Relaxed structures: C5H5ClIN

A uniaxial stress strained C5H5ClIN along [001]. Positive strain is tensile. The atoms and the rest of the lattice relaxed, so that the only stress is the imposed one.

C5H5ClIN (P21/m), relaxed in HSE06+D3 (VASP):
{"group": "P2_1/m", "cell": {"a": 6.907, "b": 6.592, "c": 8.486, "beta": 102.78}, "sites": [["C", "2e", 0.0255, 0.75, 0.4415], ["C", "2e", 0.0425, 0.75, 0.1652], ["C", "2e", 0.1393, 0.75, 0.3255], ["C", "2e", 0.18, 0.25, 0.6032], ["C", "2e", 0.2684, 0.25, 0.7653], ["Cl", "2e", 0.1639, 0.75, 0.0124], ["H", "2e", 0.1017, 0.75, 0.5679], ["H", "2e", 0.231, 0.25, 0.9968], ["H", "2e", 0.2708, 0.25, 0.5141], ["H", "2e", 0.2994, 0.75, 0.3596], ["H", "2e", 0.4266, 0.25, 0.8137], ["I", "2e", 0.4664, 0.25, 0.2475], ["N", "2e", 0.1564, 0.25, 0.8752]]}

C5H5ClIN (P21/m), relaxed in rVV10 (our DFT code):
{"group": "P2_1/m", "cell": {"a": 6.816, "b": 6.366, "c": 8.497, "beta": 102.22}, "sites": [["C", "2e", 0.0265, 0.75, 0.4431], ["C", "2e", 0.0484, 0.75, 0.1658], ["C", "2e", 0.1448, 0.75, 0.3268], ["C", "2e", 0.1826, 0.25, 0.6025], ["C", "2e", 0.2714, 0.25, 0.7653], ["Cl", "2e", 0.1758, 0.75, 0.0104], ["H", "2e", 0.1022, 0.75, 0.5698], ["H", "2e", 0.2288, 0.25, 0.9981], ["H", "2e", 0.2763, 0.25, 0.5131], ["H", "2e", 0.3077, 0.75, 0.3613], ["H", "2e", 0.432, 0.25, 0.8141], ["I", "2e", 0.4705, 0.25, 0.2493], ["N", "2e", 0.1548, 0.25, 0.8757]]}

C5H5ClIN (P21/m), relaxed in r2SCAN+D4 (our DFT code):
{"group": "P2_1/m", "cell": {"a": 6.88, "b": 6.437, "c": 8.505, "beta": 102.91}, "sites": [["C", "2e", 0.0254, 0.75, 0.4418], ["C", "2e", 0.0428, 0.75, 0.1661], ["C", "2e", 0.1404, 0.75, 0.3263], ["C", "2e", 0.1812, 0.25, 0.6036], ["C", "2e", 0.2704, 0.25, 0.7657], ["Cl", "2e", 0.1652, 0.75, 0.0123], ["H", "2e", 0.1017, 0.75, 0.568], ["H", "2e", 0.232, 0.25, 0.9972], ["H", "2e", 0.2725, 0.25, 0.515], ["H", "2e", 0.3013, 0.75, 0.3603], ["H", "2e", 0.4292, 0.25, 0.8146], ["I", "2e", 0.4677, 0.25, 0.2467], ["N", "2e", 0.1573, 0.25, 0.8753]]}

C5H5ClIN (P21/m), -0.75% uniaxial strain along [001], relaxed in HSE06+D3 (VASP):
{"group": "P2_1/m", "cell": {"a": 6.933, "b": 6.593, "c": 8.434, "beta": 102.81}, "sites": [["C", "2e", 0.0248, 0.75, 0.4436], ["C", "2e", 0.0426, 0.75, 0.1657], ["C", "2e", 0.1386, 0.75, 0.3273], ["C", "2e", 0.18, 0.25, 0.602], ["C", "2e", 0.2676, 0.25, 0.7652], ["Cl", "2e", 0.1641, 0.75, 0.0124], ["H", "2e", 0.1004, 0.75, 0.5708], ["H", "2e", 0.2298, 0.25, 0.9977], ["H", "2e", 0.2709, 0.25, 0.5126], ["H", "2e", 0.2982, 0.75, 0.3619], ["H", "2e", 0.4252, 0.25, 0.8143], ["I", "2e", 0.4677, 0.25, 0.2475], ["N", "2e", 0.1555, 0.25, 0.8753]]}

C5H5ClIN (P21/m), -0.75% uniaxial strain along [001], relaxed in rVV10 (our DFT code):
{"group": "P2_1/m", "cell": {"a": 6.845, "b": 6.373, "c": 8.432, "beta": 102.14}, "sites": [["C", "2e", 0.0263, 0.75, 0.4449], ["C", "2e", 0.0487, 0.75, 0.1657], ["C", "2e", 0.1444, 0.75, 0.3278], ["C", "2e", 0.1819, 0.25, 0.601], ["C", "2e", 0.27, 0.25, 0.7649], ["Cl", "2e", 0.1762, 0.75, 0.0094], ["H", "2e", 0.1015, 0.75, 0.5726], ["H", "2e", 0.2272, 0.25, 0.9994], ["H", "2e", 0.2754, 0.25, 0.511], ["H", "2e", 0.3065, 0.75, 0.3627], ["H", "2e", 0.4298, 0.25, 0.8141], ["I", "2e", 0.4712, 0.25, 0.2499], ["N", "2e", 0.1535, 0.25, 0.8762]]}

C5H5ClIN (P21/m), -0.75% uniaxial strain along [001], relaxed in r2SCAN+D3(BJ) (our DFT code):
{"group": "P2_1/m", "cell": {"a": 6.897, "b": 6.404, "c": 8.423, "beta": 102.87}, "sites": [["C", "2e", 0.0251, 0.75, 0.4444], ["C", "2e", 0.0445, 0.75, 0.1665], ["C", "2e", 0.1409, 0.75, 0.3285], ["C", "2e", 0.181, 0.25, 0.6023], ["C", "2e", 0.2689, 0.25, 0.7662], ["Cl", "2e", 0.1677, 0.75, 0.0118], ["H", "2e", 0.1002, 0.75, 0.572], ["H", "2e", 0.229, 0.25, 0.9991], ["H", "2e", 0.2728, 0.25, 0.5134], ["H", "2e", 0.3013, 0.75, 0.3634], ["H", "2e", 0.4271, 0.25, 0.8162], ["I", "2e", 0.469, 0.25, 0.2477], ["N", "2e", 0.155, 0.25, 0.876]]}

C5H5ClIN (P21/m), -0.75% uniaxial strain along [001], relaxed in r2SCAN+D4 (our DFT code):
{"group": "P2_1/m", "cell": {"a": 6.906, "b": 6.444, "c": 8.445, "beta": 102.84}, "sites": [["C", "2e", 0.0249, 0.75, 0.4438], ["C", "2e", 0.0431, 0.75, 0.1663], ["C", "2e", 0.1398, 0.75, 0.3277], ["C", "2e", 0.1809, 0.25, 0.6022], ["C", "2e", 0.2693, 0.25, 0.7654], ["Cl", "2e", 0.1658, 0.75, 0.0118], ["H", "2e", 0.1004, 0.75, 0.5709], ["H", "2e", 0.2306, 0.25, 0.9983], ["H", "2e", 0.2722, 0.25, 0.5131], ["H", "2e", 0.3, 0.75, 0.3621], ["H", "2e", 0.4274, 0.25, 0.8148], ["I", "2e", 0.4688, 0.25, 0.2468], ["N", "2e", 0.1562, 0.25, 0.8756]]}

C5H5ClIN (P21/m), -1.5% uniaxial strain along [001], relaxed in HSE06+D3 (VASP):
{"group": "P2_1/m", "cell": {"a": 6.959, "b": 6.592, "c": 8.37, "beta": 102.71}, "sites": [["C", "2e", 0.025, 0.75, 0.4459], ["C", "2e", 0.0437, 0.75, 0.1661], ["C", "2e", 0.1388, 0.75, 0.3288], ["C", "2e", 0.1789, 0.25, 0.6001], ["C", "2e", 0.2657, 0.25, 0.7645], ["Cl", "2e", 0.1655, 0.75, 0.012], ["H", "2e", 0.1, 0.75, 0.574], ["H", "2e", 0.2275, 0.25, 0.9986], ["H", "2e", 0.2697, 0.25, 0.5102], ["H", "2e", 0.2978, 0.75, 0.3638], ["H", "2e", 0.4226, 0.25, 0.8141], ["I", "2e", 0.4679, 0.25, 0.2477], ["N", "2e", 0.1536, 0.25, 0.8754]]}

C5H5ClIN (P21/m), -1.5% uniaxial strain along [001], relaxed in rVV10 (our DFT code):
{"group": "P2_1/m", "cell": {"a": 6.88, "b": 6.375, "c": 8.368, "beta": 102.18}, "sites": [["C", "2e", 0.0267, 0.75, 0.4469], ["C", "2e", 0.05, 0.75, 0.1658], ["C", "2e", 0.1448, 0.75, 0.3294], ["C", "2e", 0.1803, 0.25, 0.5999], ["C", "2e", 0.2675, 0.25, 0.7652], ["Cl", "2e", 0.1777, 0.75, 0.0089], ["H", "2e", 0.1012, 0.75, 0.5757], ["H", "2e", 0.2245, 0.25, 0.0011], ["H", "2e", 0.2738, 0.25, 0.5096], ["H", "2e", 0.3061, 0.75, 0.3649], ["H", "2e", 0.4265, 0.25, 0.8152], ["I", "2e", 0.4721, 0.25, 0.2501], ["N", "2e", 0.1512, 0.25, 0.8769]]}

C5H5ClIN (P21/m), -1.5% uniaxial strain along [001], relaxed in r2SCAN+D3(BJ) (our DFT code):
{"group": "P2_1/m", "cell": {"a": 6.925, "b": 6.405, "c": 8.36, "beta": 102.8}, "sites": [["C", "2e", 0.0257, 0.75, 0.4465], ["C", "2e", 0.0457, 0.75, 0.1667], ["C", "2e", 0.1413, 0.75, 0.3299], ["C", "2e", 0.1795, 0.25, 0.6007], ["C", "2e", 0.2667, 0.25, 0.7657], ["Cl", "2e", 0.1691, 0.75, 0.0111], ["H", "2e", 0.1003, 0.75, 0.575], ["H", "2e", 0.2267, 0.25, 0.0002], ["H", "2e", 0.2712, 0.25, 0.5112], ["H", "2e", 0.301, 0.75, 0.3652], ["H", "2e", 0.4242, 0.25, 0.8162], ["I", "2e", 0.4693, 0.25, 0.2478], ["N", "2e", 0.153, 0.25, 0.8762]]}

C5H5ClIN (P21/m), -1.5% uniaxial strain along [001], relaxed in r2SCAN+D4 (our DFT code):
{"group": "P2_1/m", "cell": {"a": 6.935, "b": 6.447, "c": 8.381, "beta": 102.8}, "sites": [["C", "2e", 0.0253, 0.75, 0.4459], ["C", "2e", 0.0441, 0.75, 0.1665], ["C", "2e", 0.1401, 0.75, 0.3292], ["C", "2e", 0.1796, 0.25, 0.6006], ["C", "2e", 0.2672, 0.25, 0.7651], ["Cl", "2e", 0.167, 0.75, 0.0112], ["H", "2e", 0.1002, 0.75, 0.574], ["H", "2e", 0.2283, 0.25, 0.9994], ["H", "2e", 0.2708, 0.25, 0.5111], ["H", "2e", 0.2996, 0.75, 0.364], ["H", "2e", 0.4246, 0.25, 0.8151], ["I", "2e", 0.4694, 0.25, 0.2468], ["N", "2e", 0.1542, 0.25, 0.8758]]}

C5H5ClIN (P21/m), -2.25% uniaxial strain along [001], relaxed in HSE06+D3 (VASP):
{"group": "P2_1/m", "cell": {"a": 6.986, "b": 6.607, "c": 8.306, "beta": 102.58}, "sites": [["C", "2e", 0.0247, 0.75, 0.4464], ["C", "2e", 0.0439, 0.75, 0.1646], ["C", "2e", 0.1383, 0.75, 0.3285], ["C", "2e", 0.1783, 0.25, 0.5998], ["C", "2e", 0.2644, 0.25, 0.7653], ["Cl", "2e", 0.1657, 0.75, 0.0094], ["H", "2e", 0.0991, 0.75, 0.5754], ["H", "2e", 0.2262, 0.25, 0.0011], ["H", "2e", 0.269, 0.25, 0.5092], ["H", "2e", 0.2966, 0.75, 0.3637], ["H", "2e", 0.4206, 0.25, 0.8152], ["I", "2e", 0.469, 0.25, 0.2489], ["N", "2e", 0.1525, 0.25, 0.877]]}

C5H5ClIN (P21/m), -2.25% uniaxial strain along [001], relaxed in rVV10 (our DFT code):
{"group": "P2_1/m", "cell": {"a": 6.915, "b": 6.379, "c": 8.304, "beta": 102.16}, "sites": [["C", "2e", 0.0248, 0.75, 0.4481], ["C", "2e", 0.0491, 0.75, 0.1652], ["C", "2e", 0.1428, 0.75, 0.3301], ["C", "2e", 0.1811, 0.25, 0.5995], ["C", "2e", 0.2673, 0.25, 0.7662], ["Cl", "2e", 0.177, 0.75, 0.0075], ["H", "2e", 0.0984, 0.75, 0.578], ["H", "2e", 0.2238, 0.25, 0.0035], ["H", "2e", 0.2746, 0.25, 0.5089], ["H", "2e", 0.3033, 0.75, 0.3663], ["H", "2e", 0.4254, 0.25, 0.817], ["I", "2e", 0.4745, 0.25, 0.2512], ["N", "2e", 0.151, 0.25, 0.8783]]}

C5H5ClIN (P21/m), -2.25% uniaxial strain along [001], relaxed in r2SCAN+D3(BJ) (our DFT code):
{"group": "P2_1/m", "cell": {"a": 6.958, "b": 6.414, "c": 8.296, "beta": 102.75}, "sites": [["C", "2e", 0.0244, 0.75, 0.4478], ["C", "2e", 0.0445, 0.75, 0.1659], ["C", "2e", 0.1396, 0.75, 0.3303], ["C", "2e", 0.1798, 0.25, 0.5996], ["C", "2e", 0.2665, 0.25, 0.7659], ["Cl", "2e", 0.1676, 0.75, 0.0093], ["H", "2e", 0.0985, 0.75, 0.5773], ["H", "2e", 0.2267, 0.25, 0.0021], ["H", "2e", 0.2712, 0.25, 0.5095], ["H", "2e", 0.2985, 0.75, 0.3659], ["H", "2e", 0.4232, 0.25, 0.8168], ["I", "2e", 0.4718, 0.25, 0.2487], ["N", "2e", 0.1532, 0.25, 0.8773]]}

C5H5ClIN (P21/m), -2.25% uniaxial strain along [001], relaxed in r2SCAN+D4 (our DFT code):
{"group": "P2_1/m", "cell": {"a": 6.969, "b": 6.454, "c": 8.317, "beta": 102.79}, "sites": [["C", "2e", 0.0244, 0.75, 0.4474], ["C", "2e", 0.0434, 0.75, 0.166], ["C", "2e", 0.1389, 0.75, 0.3299], ["C", "2e", 0.1795, 0.25, 0.5995], ["C", "2e", 0.2665, 0.25, 0.7652], ["Cl", "2e", 0.166, 0.75, 0.0096], ["H", "2e", 0.0989, 0.75, 0.5765], ["H", "2e", 0.2279, 0.25, 0.0012], ["H", "2e", 0.2704, 0.25, 0.5094], ["H", "2e", 0.2976, 0.75, 0.3651], ["H", "2e", 0.4231, 0.25, 0.8157], ["I", "2e", 0.4717, 0.25, 0.2477], ["N", "2e", 0.154, 0.25, 0.8767]]}

C5H5ClIN (P21/m), -2.25% uniaxial strain along [001], other dimensions held, relaxed in HSE06+D3 (VASP):
{"group": "P2_1/m", "cell": {"a": 6.904, "b": 6.574, "c": 8.306, "beta": 102.57}, "sites": [["C", "2e", 0.0254, 0.75, 0.4475], ["C", "2e", 0.0445, 0.75, 0.1657], ["C", "2e", 0.1402, 0.75, 0.3295], ["C", "2e", 0.1799, 0.25, 0.5986], ["C", "2e", 0.2672, 0.25, 0.7641], ["Cl", "2e", 0.1672, 0.75, 0.0101], ["H", "2e", 0.1007, 0.75, 0.5764], ["H", "2e", 0.2284, 0.25, 0.9998], ["H", "2e", 0.2715, 0.25, 0.5079], ["H", "2e", 0.3003, 0.75, 0.3646], ["H", "2e", 0.4252, 0.25, 0.8139], ["I", "2e", 0.4697, 0.25, 0.2488], ["N", "2e", 0.1541, 0.25, 0.8758]]}

C5H5ClIN (P21/m), -2.25% uniaxial strain along [001], other dimensions held, relaxed in rVV10 (our DFT code):
{"group": "P2_1/m", "cell": {"a": 6.808, "b": 6.369, "c": 8.304, "beta": 101.96}, "sites": [["C", "2e", 0.0274, 0.75, 0.4483], ["C", "2e", 0.0528, 0.75, 0.1656], ["C", "2e", 0.1476, 0.75, 0.3303], ["C", "2e", 0.1815, 0.25, 0.5992], ["C", "2e", 0.2685, 0.25, 0.7656], ["Cl", "2e", 0.1824, 0.75, 0.0074], ["H", "2e", 0.1015, 0.75, 0.5781], ["H", "2e", 0.2232, 0.25, 0.0028], ["H", "2e", 0.2765, 0.25, 0.5084], ["H", "2e", 0.3104, 0.75, 0.3664], ["H", "2e", 0.4288, 0.25, 0.8163], ["I", "2e", 0.472, 0.25, 0.2512], ["N", "2e", 0.1501, 0.25, 0.8777]]}

C5H5ClIN (P21/m), -2.25% uniaxial strain along [001], other dimensions held, relaxed in r2SCAN+D3(BJ) (our DFT code):
{"group": "P2_1/m", "cell": {"a": 6.853, "b": 6.402, "c": 8.296, "beta": 102.58}, "sites": [["C", "2e", 0.0262, 0.75, 0.4479], ["C", "2e", 0.0482, 0.75, 0.1664], ["C", "2e", 0.1438, 0.75, 0.3307], ["C", "2e", 0.1808, 0.25, 0.5997], ["C", "2e", 0.2679, 0.25, 0.7658], ["Cl", "2e", 0.1733, 0.75, 0.0096], ["H", "2e", 0.1006, 0.75, 0.5774], ["H", "2e", 0.226, 0.25, 0.0018], ["H", "2e", 0.2739, 0.25, 0.5097], ["H", "2e", 0.305, 0.75, 0.3665], ["H", "2e", 0.4267, 0.25, 0.8169], ["I", "2e", 0.47, 0.25, 0.2489], ["N", "2e", 0.1523, 0.25, 0.8769]]}

C5H5ClIN (P21/m), -2.25% uniaxial strain along [001], other dimensions held, relaxed in r2SCAN+D4 (our DFT code):
{"group": "P2_1/m", "cell": {"a": 6.869, "b": 6.436, "c": 8.317, "beta": 102.62}, "sites": [["C", "2e", 0.0259, 0.75, 0.4475], ["C", "2e", 0.0462, 0.75, 0.1664], ["C", "2e", 0.1424, 0.75, 0.3301], ["C", "2e", 0.1807, 0.25, 0.5995], ["C", "2e", 0.2684, 0.25, 0.7651], ["Cl", "2e", 0.1706, 0.75, 0.0097], ["H", "2e", 0.1008, 0.75, 0.5765], ["H", "2e", 0.228, 0.25, 0.0009], ["H", "2e", 0.2731, 0.25, 0.5093], ["H", "2e", 0.3033, 0.75, 0.3654], ["H", "2e", 0.427, 0.25, 0.8156], ["I", "2e", 0.4703, 0.25, 0.2478], ["N", "2e", 0.1538, 0.25, 0.8764]]}
